Relaxed structures: La6GeTe3S2

Films of La6GeTe3S2 with (010) faces were cut to different thicknesses. Each has the bulk's composition, and bare surfaces. Indices refer to the conventional cell of the ordered crystal (C2/m). On the hexagonal axes of the simpler crystal in which S and Ge aren't told apart, (010) is of the type {11-20}. The in-plane lattice was held at the bulk's, and all atoms relaxed.

The (010) surface of La6GeTe3S2 (C2/m), 6.4 Å film, relaxed in r2SCAN:
12
Lattice="7.8536 -0.0044 0 -2.4243 7.1715 0 0 0 17.3418" pbc="T T F"
Te 2.715 3.584 6.247
S 0 0 6.677
La 5.51 1.777 6.652
La -0.081 5.39 6.652
Te 3.927 -0.002 8.671
La 1.24 1.794 8.671
Ge -1.212 3.586 8.671
La 4.19 5.373 8.671
S 0 0 10.665
La 5.51 1.777 10.689
La -0.081 5.39 10.689
Te 2.715 3.584 11.094

The (010) surface of La6GeTe3S2 (C2/m), 6.4 Å film, relaxed in PBEsol:
12
Lattice="7.75 0.0066 0 -2.3824 7.0468 0 0 0 17.3418" pbc="T T F"
Te 2.684 3.527 6.286
S 0 0 6.695
La 5.433 1.738 6.665
La -0.065 5.316 6.665
Te 3.875 0.003 8.671
La 1.233 1.758 8.671
Ge -1.191 3.523 8.671
La 4.134 5.296 8.671
S 0 0 10.647
La 5.433 1.738 10.677
La -0.065 5.316 10.677
Te 2.684 3.527 11.056

The (010) surface of La6GeTe3S2 (C2/m), 12.9 Å film, relaxed in r2SCAN:
24
Lattice="7.8536 -0.0044 0 -2.4243 7.1715 0 0 0 23.7816" pbc="T T F"
Te 2.715 3.584 6.227
S 0 0 6.563
La 5.485 1.775 6.631
La -0.055 5.392 6.631
La 1.175 1.739 8.58
Ge -1.212 3.586 8.58
La 4.254 5.428 8.58
Te 3.927 -0.002 8.668
S 0 0 10.772
La 5.534 1.866 10.831
Te 2.715 3.584 10.797
La -0.104 5.302 10.831
Te 3.927 -0.002 12.984
La 1.108 1.716 12.95
S -1.212 3.586 13.01
La 4.321 5.451 12.95
Te 2.715 3.584 15.114
Ge 0 0 15.202
La 5.467 1.842 15.202
La -0.037 5.325 15.202
La 1.157 1.806 17.15
S -1.212 3.586 17.219
La 4.273 5.361 17.15
Te 3.927 -0.002 17.554

The (010) surface of La6GeTe3S2 (C2/m), 12.9 Å film, relaxed in PBEsol:
24
Lattice="7.75 0.0066 0 -2.3824 7.0468 0 0 0 23.7816" pbc="T T F"
Te 2.684 3.527 6.336
S 0 0 6.636
La 5.403 1.732 6.706
La -0.035 5.321 6.706
La 1.17 1.697 8.648
Ge -1.191 3.523 8.625
La 4.198 5.356 8.648
Te 3.875 0.003 8.743
S 0 0 10.788
Te 2.684 3.527 10.809
La 5.458 1.834 10.87
La -0.09 5.22 10.87
La 1.101 1.696 12.911
La 4.266 5.357 12.911
Te 3.875 0.003 12.973
S -1.191 3.523 12.993
Te 2.684 3.527 15.039
La 5.389 1.833 15.133
La -0.021 5.22 15.133
Ge 0 0 15.157
La 1.156 1.798 17.075
S -1.191 3.523 17.145
La 4.212 5.255 17.075
Te 3.875 0.003 17.446

The (010) surface of La6GeTe3S2 (C2/m), 19.3 Å film, relaxed in r2SCAN:
36
Lattice="7.8536 -0.0044 0 -2.4243 7.1715 0 0 0 30.2213" pbc="T T F"
Te 2.715 3.584 6.176
S 0 0 6.508
La 5.489 1.778 6.57
La -0.059 5.389 6.57
La 1.174 1.739 8.523
Ge -1.212 3.586 8.521
La 4.256 5.428 8.523
Te 3.927 -0.002 8.601
S 0 0 10.727
Te 2.715 3.584 10.743
La 5.529 1.864 10.763
La -0.1 5.303 10.763
Te 3.927 -0.002 12.94
La 1.126 1.718 12.907
S -1.212 3.586 12.938
La 4.303 5.449 12.907
Ge 0 0 15.111
La 5.507 1.874 15.111
Te 2.715 3.584 15.111
La -0.078 5.293 15.111
Te 3.927 -0.002 17.281
La 1.126 1.718 17.315
S -1.212 3.586 17.283
La 4.303 5.449 17.315
S 0 0 19.494
La 5.529 1.864 19.458
Te 2.715 3.584 19.478
La -0.1 5.303 19.458
Te 3.927 -0.002 21.62
La 1.174 1.739 21.698
Ge -1.212 3.586 21.701
La 4.256 5.428 21.698
S 0 0 23.713
La 5.489 1.778 23.652
La -0.059 5.389 23.652
Te 2.715 3.584 24.045

The (010) surface of La6GeTe3S2 (C2/m), 19.3 Å film, relaxed in PBEsol:
36
Lattice="7.75 0.0066 0 -2.3824 7.0468 0 0 0 30.2213" pbc="T T F"
Te 2.684 3.527 6.338
S 0 0 6.636
La 5.406 1.733 6.7
La -0.039 5.32 6.7
La 1.169 1.697 8.645
Ge -1.191 3.523 8.626
La 4.199 5.356 8.645
Te 3.875 0.003 8.732
S 0 0 10.801
Te 2.684 3.527 10.81
La 5.453 1.827 10.857
La -0.085 5.227 10.857
La 1.122 1.702 12.931
La 4.246 5.351 12.931
Te 3.875 0.003 12.993
S -1.191 3.523 12.971
Ge 0 0 15.111
La 5.427 1.871 15.111
Te 2.684 3.527 15.111
La -0.06 5.183 15.111
Te 3.875 0.003 17.228
S -1.191 3.523 17.25
La 1.122 1.702 17.291
La 4.246 5.351 17.291
S 0 0 19.42
La 5.453 1.827 19.364
Te 2.684 3.527 19.412
La -0.085 5.227 19.364
Te 3.875 0.003 21.489
La 1.169 1.697 21.577
Ge -1.191 3.523 21.595
La 4.199 5.356 21.577
La 5.406 1.733 23.521
La -0.039 5.32 23.521
S 0 0 23.585
Te 2.684 3.527 23.883
